Computed properties of Nb3NiO8 (Cm)

Nb3NiO8 was derived from V3NiO8 (Cm) by replacing V by Nb.

Our DFT code relaxed the cell in r2SCAN, with our DFT code's soft PAW datasets, plane waves to 500 eV, Gaussian smearing of 0.1 eV. A copy was also relaxed with the hybrid HSE06 (our DFT code), PBEsol (our DFT code) and the machine-learned potential MACE-MPA-0.

Computing times, on virtual CPUs of a shared AMD EPYC server
Method | k-points | One run
r2SCAN (our DFT code) | 9×9×5 | 2.6 min on 2 CPUs
r2SCAN (VASP) | 9×9×5 | not given
PBEsol (our DFT code) | 9×9×5 | 3.5 min on 1 CPU
r2SCAN+rVV10 (our DFT code) | 9×9×5 | 2.5 min on 2 CPUs
HSE06 (our DFT code) | 9×9×5 | 2.2 min on 16 CPUs
MACE-MPA-0 | n/a | under 1 s on 1 CPU
PBEsol+DMFT (w2dynamics) | 10×10×6 | not given
One run is the wall time to compute the 12-atom cell from scratch, at fixed geometry with those k-points, plus any analysis of its bands, orbitals and charges, which differs between methods. DMFT's k-points and times are for primitive cells, which can have fewer atoms, and one run covers its bands and all the iterations of its loop.

r2SCAN tends to overstate a metal's moments. HSE06 tends to make a metal's bands too wide and its moments too large, so a GGA is often nearer to measurement. The density of states is a broadened average over interpolated bands, and can be 20% or more from the value at the Fermi level itself. Bulk Nb3NiO8 was computed with parallel spins. At its relaxed geometry under PBEsol, the lower of two antiparallel starts ends within 15 meV per magnetic atom, so the true order is left open.

The crystal is monoclinic, Cm (No. 8), with a = 12.328 Å, b = 3.964 Å, c = 6.709 Å, β = 106.8°. Its sites are O 2a (0.0644, 0, 0.305), 2a (0.1522, 0, 0.938), 2a (0.2634, 0, 0.665), 2a (0.3489, 0, 0.320), 2a (0.4602, 0, 0.941), 2a (0.5830, 0, 0.624), 2a (0.8345, 0, 0.015), 2a (0.9395, 0, 0.651); Nb 2a (0.0978, 0, 0.578), 2a (0.3083, 0, 0.022), 2a (0.4119, 0, 0.612); Ni 2a (0.0029, 0, 0.005).

Property | r2SCAN | HSE06 | PBEsol | MACE-MPA-0
Formation energy (eV/atom) | −2.553 | −2.491 | −2.322 | n/a
Spin moment per atom (μB) | 0.17 | 0.17 | 0.16 | n/a
Volume per atom (Å³) | 13.08 | 12.97 | 12.90 | 13.82
Bulk modulus (GPa) | n/a | n/a | n/a | 143
Density of states within 0.4 eV of E_F (states/eV per atom) | 0.21 | 0.09 | 0.29 | n/a

It has no band gap in r2SCAN, and the states at the Fermi level are mainly Nb d. It has none in HSE06 either. Dynamical mean-field theory (PBEsol+DMFT in w2dynamics; U = 3.1 eV and J = 0.48 eV on Nb d; U = 8.9 eV and J = 0.93 eV on Ni d; a static U of 8 eV on O p) describes the paramagnet at 600 K. Such results depend on U and J, and some true Mott insulators stay metals. The paramagnet is a metal whose carriers scatter off the localised d electrons of Ni, so no mass enhancement is given. It has unscreened d moments of up to 1.9 μB.

At 0 K, MACE-MPA-0 finds no imaginary vibration at the zone centre.